Trigonal Pb7Si3 from first principles

This crystal was built from Ge7Si3 (R3m; itself made from Ge by substitution) by replacing Ge by Pb.

Method
We optimised the atoms and lattice with plane-wave PBEsol in VASP, keeping the symmetry. For comparison we relaxed it with the machine-learned potential SevenNet-l3i5.

Computing times, on virtual CPUs of a shared server
Method | k-points | One run
PBEsol (VASP) | 9×9×9 | 2.2 min on 12 CPUs
r2SCAN (VASP) | 9×9×9 | 14 min on 6 CPUs
SevenNet-l3i5 | n/a | under 1 s on 1 CPU
One run is the wall time to compute the 10-atom cell from scratch, at fixed geometry with those k-points, plus any analysis of its bands, orbitals and charges, which differs between methods.

An atom moved by 0.9 Å as the cell relaxed, so its bonds may not be those that it was built with. The cell's proportions changed by 23% as it relaxed. A machine-learned potential finds that this structure, once disturbed, distorts and gains at least 70 meV per atom. The density of states is a broadened average over interpolated bands, and can be 20% or more from the value at the Fermi level itself.

Properties
Property | Method and value
Formation energy (eV/atom) | PBEsol gives 0.424, SevenNet-l3i5 gives 0.360
Volume per atom (Å³) | PBEsol gives 33.15, SevenNet-l3i5 gives 35.61
Density of states at E_F (states/eV per atom) | PBEsol gives 0.45

It has no band gap in PBEsol, and the states at the Fermi level are mainly Pb p.

Stability
At 0 K, SevenNet-l3i5 finds a vibration that is very soft or unstable. In PBEsol it is unstable against its elements.

Structure
The crystal is trigonal (R3m). Its primitive cell in extended XYZ format, in Å:
10
Lattice="-2.1215 3.6746 0 4.2431 0 0 2.1215 -1.2249 -21.2616" pbc="T T T"
Si 2.122 1.225 -20.09
Si 2.122 1.225 -17.783
Si 4.243 0 -2.511
Pb 0 2.45 -21.113
Pb 4.243 0 -16.755
Pb 4.243 0 -13.734
Pb 0 2.45 -11.761
Pb 0 2.45 -8.484
Pb 2.122 1.225 -6.521
Pb 2.122 1.225 -3.503